Relaxed structures: Sc2HfFe9

One point defect at a time was put into Sc2HfFe9: Fe-on-Sc antisite; Fe vacancy (site 2 of 3). The perfect cell has 36 atoms. Its lattice was held, and the atoms relaxed.

Sc2HfFe9 (R-3m), spin-polarized, relaxed in PBEsol:
{"group": "R-3m", "cell": {"a": 4.762, "c": 23.543}, "sites": [["Fe", "3b", 0, 0, 0.5], ["Fe", "6c", 0, 0, 0.3332], ["Fe", "18h", 0.0029, 0.5014, 0.9171], ["Hf", "3a", 0, 0, 0], ["Sc", "6c", 0, 0, 0.1425]]}

A neutral Fe-on-Sc antisite in Sc2HfFe9 (R-3m), 36-atom cell, spin-polarized, relaxed in PBEsol:
36
Lattice="-7.1436 -4.1244 0 7.1436 -4.1244 0 2.3812 1.3748 7.8475" pbc="T T T"
Hf 2.381 -4.128 0.006
Hf 7.14 -4.123 0.006
Hf -2.378 -4.122 0.069
Fe -1.223 -6.159 1.973
Fe 1.2 -6.192 1.954
Fe -4.723 -4.113 1.975
Fe -0.04 -4.111 1.975
Fe 4.762 -4.113 1.954
Fe -3.564 -2.104 1.973
Fe -1.199 -2.104 1.975
Fe 1.182 -2.067 1.957
Fe 3.602 -2.034 1.975
Fe -2.379 -4.123 3.385
Sc 2.381 -4.124 3.352
Sc 0 -0.001 3.352
Fe -0.023 -5.486 3.92
Fe -2.381 -1.401 3.92
Fe 2.403 -1.362 3.921
Sc -4.718 -2.775 4.463
Sc -0.043 -2.774 4.474
Sc 4.762 -2.698 4.463
Fe -1.207 -4.803 5.873
Fe 1.206 -4.813 5.885
Fe 3.564 -4.8 5.884
Fe 5.96 -4.798 5.885
Fe -2.382 -2.768 5.873
Fe 2.376 -2.762 5.885
Fe 7.15 -2.762 5.884
Fe 1.177 -0.686 5.885
Fe 3.588 -0.678 5.873
Fe -0.012 -5.492 7.843
Fe -2.378 -4.123 7.84
Fe 2.378 -4.123 7.843
Fe -2.381 -1.389 7.843
Fe 2.393 -1.368 7.844
Fe 0 -0.003 7.843

A neutral Fe vacancy (site 2 of 3) in Sc2HfFe9 (R-3m), 36-atom cell, spin-polarized, relaxed in PBEsol:
35
Lattice="-7.1436 -4.1244 0 7.1436 -4.1244 0 2.3812 1.3748 7.8475" pbc="T T T"
Fe 2.381 -6.743 0.002
Hf -2.494 -4.189 0
Fe 4.876 -2.815 0.002
Fe 1.192 -2.062 1.85
Fe -4.761 -4.126 1.852
Fe 3.571 -2.06 1.852
Fe -1.191 -6.2 1.958
Fe 1.198 -6.177 1.959
Fe 3.56 -6.18 1.958
Fe -0.017 -4.118 1.956
Fe 4.775 -4.123 1.959
Fe -1.193 -2.08 1.956
Sc -2.4 -4.135 3.347
Sc 2.379 -4.106 3.341
Sc 0.015 -0.011 3.341
Fe 2.384 -1.373 3.89
Fe -0.011 -5.495 3.962
Fe -2.383 -1.386 3.962
Sc -4.749 -2.754 4.501
Sc -0.024 -2.763 4.504
Sc 4.765 -2.736 4.501
Fe 1.205 -4.809 5.898
Fe 3.565 -4.795 5.896
Fe 5.962 -4.801 5.898
Fe 2.37 -2.758 5.878
Fe 7.155 -2.764 5.896
Fe 1.178 -0.693 5.878
Fe -1.233 -4.792 6.002
Fe -2.385 -2.796 6.002
Fe 3.607 -0.667 5.98
Fe 2.384 -4.117 7.838
Hf -4.644 -2.813 7.842
Hf 4.767 -2.615 7.842
Fe 2.286 -1.43 7.839
Fe 0.008 -0.001 7.838
